Relaxed structures: LaFeCoB2

One point defect at a time was put into LaFeCoB2: Co-on-B antisite; Fe vacancy; La vacancy. The perfect cell has 25 atoms. Its lattice was held, and the atoms relaxed.

LaFeCoB2 (I-4m2), relaxed in vdW-DF3-opt2 (Quantum ESPRESSO):
{"group": "I-4m2", "cell": {"a": 3.65, "c": 9.938}, "sites": [["B", "4e", 0, 0, 0.3266], ["Co", "2d", 0, 0.5, 0.75], ["Fe", "2c", 0, 0.5, 0.25], ["La", "2a", 0, 0, 0]]}

A neutral Co-on-B antisite in LaFeCoB2 (I-4m2), 25-atom cell, relaxed in r2SCAN (our DFT code):
25
Lattice="1.8268 -5.4803 5.0179 -1.8268 5.4803 5.0179 -5.4803 -1.8268 -5.0179" pbc="T T T"
Fe -3.646 -1.828 -2.462
Co -5.48 0 -2.531
Co -1.827 -1.827 -0.843
La -3.715 -3.688 -0.024
La -3.68 0.066 -0.037
B -1.827 -1.827 1.386
B -1.806 -5.492 1.796
B -1.847 1.839 1.796
B -5.473 1.852 1.787
Fe -1.825 -3.631 2.429
Co -3.63 -1.825 2.414
Co -0.023 -1.828 2.414
Fe -1.829 -0.023 2.429
Fe -5.48 0 2.477
Co -3.659 1.822 2.532
B -3.633 -3.631 3.17
B -0.017 -3.633 3.172
B -3.637 -0.02 3.172
B -0.02 -0.022 3.17
La -5.419 -1.792 4.994
La -1.801 1.761 4.981
La -1.827 -1.827 5.081
B -0.008 -0.025 6.805
Co -1.821 0.005 7.55
Fe -0.008 -1.826 7.574

A neutral Co-on-B antisite in LaFeCoB2 (I-4m2), 25-atom cell, relaxed in PBEsol (our DFT code):
25
Lattice="1.815 -5.4451 4.9455 -1.815 5.4451 4.9455 -5.4451 -1.815 -4.9455" pbc="T T T"
Co -5.445 0 -2.498
Fe -3.606 -1.814 -2.423
Co -1.815 -1.815 -0.812
La -3.702 -3.674 -0.022
La -3.667 0.079 -0.029
B -1.815 -1.815 1.355
B -1.795 -5.457 1.729
B -5.438 1.84 1.725
B -1.835 1.827 1.729
Fe -1.814 -3.605 2.393
Co -3.605 -1.815 2.381
Co -0.025 -1.816 2.381
Fe -5.445 0 2.441
Fe -1.816 -0.025 2.393
Co -3.634 1.821 2.496
B -3.617 -3.61 3.161
B -0.017 -3.614 3.164
B -3.614 -0.016 3.164
B -0.013 -0.02 3.161
La -5.374 -1.771 4.923
La -1.778 1.736 4.916
La -1.815 -1.815 4.983
B -0.008 -0.025 6.671
Co -1.811 -0.006 7.442
Fe -0.024 -1.816 7.468

A neutral Co-on-B antisite in LaFeCoB2 (I-4m2), 25-atom cell, relaxed in r2SCAN+rVV10 (our DFT code):
25
Lattice="1.8226 -5.4677 4.993 -1.8226 5.4677 4.993 -5.4677 -1.8226 -4.993" pbc="T T T"
Co -5.468 0 -2.519
Fe -3.634 -1.823 -2.448
Co -1.823 -1.823 -0.836
La -3.711 -3.684 -0.024
La -3.675 0.07 -0.035
B -1.823 -1.823 1.377
B -1.802 -5.48 1.775
B -5.46 1.848 1.767
B -1.843 1.835 1.775
Fe -1.821 -3.623 2.417
Co -3.622 -1.821 2.403
Co -0.023 -1.824 2.403
Fe -1.825 -0.022 2.417
Fe -5.468 0 2.465
Co -3.651 1.821 2.52
B -3.626 -3.623 3.166
B -0.017 -3.626 3.167
B -3.628 -0.019 3.167
B -0.019 -0.022 3.166
La -5.402 -1.784 4.969
La -1.823 -1.823 5.049
La -1.792 1.752 4.958
B -0.007 -0.026 6.76
Fe -0.012 -1.822 7.538
Co -1.817 0.001 7.513

A neutral Fe vacancy in LaFeCoB2 (I-4m2), 25-atom cell, relaxed in r2SCAN (our DFT code):
{"group": "I-4", "cell": {"a": 8.17, "c": 10.036}, "sites": [["B", "4e", 0, 0, 0.3303], ["B", "8g", 0.0978, 0.2996, 0.8264], ["B", "8g", 0.1047, 0.2906, 0.177], ["Co", "2d", 0, 0.5, 0.75], ["Co", "8g", 0.1, 0.7999, 0.2512], ["Fe", "8g", 0.0996, 0.7995, 0.7442], ["La", "2a", 0, 0, 0], ["La", "8g", 0.0964, 0.3072, 0.4929]]}

A neutral Fe vacancy in LaFeCoB2 (I-4m2), 25-atom cell, relaxed in PBEsol (our DFT code):
{"group": "I-4", "cell": {"a": 8.117, "c": 9.891}, "sites": [["B", "4e", 0, 0, 0.3339], ["B", "8g", 0.0972, 0.2993, 0.8294], ["B", "8g", 0.1032, 0.2937, 0.1764], ["Co", "2d", 0, 0.5, 0.75], ["Co", "8g", 0.1001, 0.8008, 0.2513], ["Fe", "8g", 0.1004, 0.7994, 0.7443], ["La", "2a", 0, 0, 0], ["La", "8g", 0.0966, 0.3067, 0.4937]]}

A neutral Fe vacancy in LaFeCoB2 (I-4m2), 25-atom cell, relaxed in r2SCAN+rVV10 (our DFT code):
{"group": "I-4", "cell": {"a": 8.151, "c": 9.986}, "sites": [["B", "4e", 0, 0, 0.3315], ["B", "8g", 0.0978, 0.2996, 0.8273], ["B", "8g", 0.1046, 0.2907, 0.1762], ["Co", "2d", 0, 0.5, 0.75], ["Co", "8g", 0.1, 0.7998, 0.2513], ["Fe", "8g", 0.0995, 0.7996, 0.7442], ["La", "2a", 0, 0, 0], ["La", "8g", 0.0964, 0.3074, 0.493]]}

A neutral La vacancy in LaFeCoB2 (I-4m2), 25-atom cell, relaxed in r2SCAN (our DFT code):
{"group": "I-4", "cell": {"a": 8.17, "c": 10.036}, "sites": [["B", "4e", 0, 0, 0.3379], ["B", "8g", 0.101, 0.3004, 0.1847], ["B", "8g", 0.1024, 0.3004, 0.8143], ["Co", "2d", 0, 0.5, 0.75], ["Co", "8g", 0.0972, 0.8027, 0.2555], ["Fe", "2c", 0, 0.5, 0.25], ["Fe", "8g", 0.0971, 0.8035, 0.7456], ["La", "8g", 0.1321, 0.3073, 0.4996]]}

A neutral La vacancy in LaFeCoB2 (I-4m2), 25-atom cell, relaxed in PBEsol (our DFT code):
{"group": "I-4", "cell": {"a": 8.117, "c": 9.891}, "sites": [["B", "4e", 0, 0, 0.3424], ["B", "8g", 0.1014, 0.3002, 0.1817], ["B", "8g", 0.1026, 0.3003, 0.8174], ["Co", "2d", 0, 0.5, 0.75], ["Co", "8g", 0.097, 0.803, 0.2553], ["Fe", "2c", 0, 0.5, 0.25], ["Fe", "8g", 0.0968, 0.8038, 0.7458], ["La", "8g", 0.1284, 0.3068, 0.4997]]}

A neutral La vacancy in LaFeCoB2 (I-4m2), 25-atom cell, relaxed in vdW-DF3-opt2 (Quantum ESPRESSO):
{"group": "I-4", "cell": {"a": 8.162, "c": 9.938}, "sites": [["B", "4e", 0, 0, 0.3408], ["B", "8g", 0.1013, 0.3004, 0.1816], ["B", "8g", 0.1026, 0.3005, 0.8175], ["Co", "2d", 0, 0.5, 0.75], ["Co", "8g", 0.097, 0.8029, 0.255], ["Fe", "2c", 0, 0.5, 0.25], ["Fe", "8g", 0.0969, 0.8037, 0.7461], ["La", "8g", 0.1284, 0.3068, 0.4997]]}

A neutral La vacancy in LaFeCoB2 (I-4m2), 25-atom cell, relaxed in r2SCAN+rVV10 (our DFT code):
{"group": "I-4", "cell": {"a": 8.151, "c": 9.986}, "sites": [["B", "4e", 0, 0, 0.3388], ["B", "8g", 0.1012, 0.3005, 0.1835], ["B", "8g", 0.1026, 0.3005, 0.8155], ["Co", "2d", 0, 0.5, 0.75], ["Co", "8g", 0.0971, 0.8028, 0.2552], ["Fe", "2c", 0, 0.5, 0.25], ["Fe", "8g", 0.097, 0.8036, 0.7459], ["La", "8g", 0.131, 0.3073, 0.4996]]}
